Computed properties of WRu2Co3 (P3m1)

WRu2Co3 was built from MoRu2Co3 (P3m1; itself made from Ru by substitution) by replacing Mo by W.

PBEsol: plane-wave DFT (VASP), gave the structure
MACE-MPA-0: machine-learned potential, relaxed for itself

Computing times, on virtual CPUs of a shared server
Method | k-points | One run
PBEsol (VASP) | 15×15×3 | 2.8 min on 4 CPUs
MACE-MPA-0 | n/a | under 1 s on 1 CPU
One run is the wall time to compute the 6-atom cell from scratch, at fixed geometry with those k-points, plus any analysis of its bands, orbitals and charges, which differs between methods.

The density of states is a broadened average over interpolated bands, and can be 20% or more from the value at the Fermi level itself. The spins were started parallel, and another order may lie lower. The k-mesh alone can make changes of about 3% in the density of states, so its trend here is hardly resolved.

Property | PBEsol | MACE-MPA-0
Formation energy (eV/atom) | 0.196 | 0.175
Spin moment per atom (μB) | 0.51 | n/a
Volume per atom (Å³) | 12.38 | 12.95
Bulk modulus (GPa) | n/a | 244
Density of states at E_F (states/eV per atom) | 1.16 | n/a

It has no band gap in PBEsol, and the states at the Fermi level are mainly Co d and Ru d.

At 0 K, MACE-MPA-0 finds no imaginary vibration at the zone centre. In PBEsol it is unstable against its elements.

The crystal is trigonal (P3m1). Its primitive cell in extended XYZ format, in Å:
6
Lattice="2.6504 0 0 -1.3252 2.2953 0 0 0 12.2084" pbc="T T T"
Co 1.325 0.765 1.172
Co 0 0 3.057
Co 0 0 7.023
W 0 0 11.285
Ru 1.325 0.765 5.039
Ru 1.325 0.765 9.05